Crystal record: Zr6O3N (R-3)

This crystal was derived from Zr3O2 (R-3c) by replacing 25% of the O by N in an ordered pattern, then rearranging the N and O atoms into a pattern of space group R-3.

r2SCAN: meta-GGA DFT (VASP), gave the structure
PBEsol: plane-wave DFT (VASP), relaxed for itself
SevenNet-l3i5: machine-learned potential, relaxed for itself

Computing times, on virtual CPUs of a shared Intel Xeon server
Method | k-points | One run
r2SCAN (VASP) | 7×7×7 | 5.2 min on 16 CPUs
PBEsol (VASP) | 7×7×7 | 3.3 min on 12 CPUs
SevenNet-l3i5 | n/a | 1.1 s on 1 CPU
One run is the wall time to compute the 20-atom cell from scratch, at fixed geometry with those k-points, plus any analysis of its bands, orbitals and charges, which differs between methods.

The density of states is a broadened average over interpolated bands, and can be 20% or more from the value at the Fermi level itself. The k-mesh alone can make changes of about 3% in the density of states, so its trend here is hardly resolved.

{"space_group": "R-3 (No. 148, hexagonal axes)", "abc_angstrom": [5.632, 5.632, 31.486], "angles": [90, 90, 120], "sites": [["N", "6c", 0, 0, 0.3316], ["O", "6c", 0, 0, 0.1685], ["O", "6c", 0, 0, 0.4193], ["O", "6c", 0, 0, 0.0812], ["Zr", "18f", 0.3359, 0.0024, 0.2085], ["Zr", "18f", 0.0022, 0.3403, 0.0409]]}

Property | Method and value
Formation energy (eV/atom) | r2SCAN gives −2.164, PBEsol gives −2.104, SevenNet-l3i5 gives −1.903
Volume per atom (Å³) | r2SCAN gives 14.42, PBEsol gives 14.06, SevenNet-l3i5 gives 14.48
Bulk modulus (GPa) | SevenNet-l3i5 gives 208
Density of states within 0.4 eV of E_F (states/eV per atom) | r2SCAN gives 0.38, PBEsol gives 0.41

It has no band gap in r2SCAN, and the states at the Fermi level are mainly Zr d.

At 0 K, SevenNet-l3i5 finds no imaginary vibration in a supercell of 80 atoms. In r2SCAN another ordering, of space group R32, lies 4 meV/atom lower.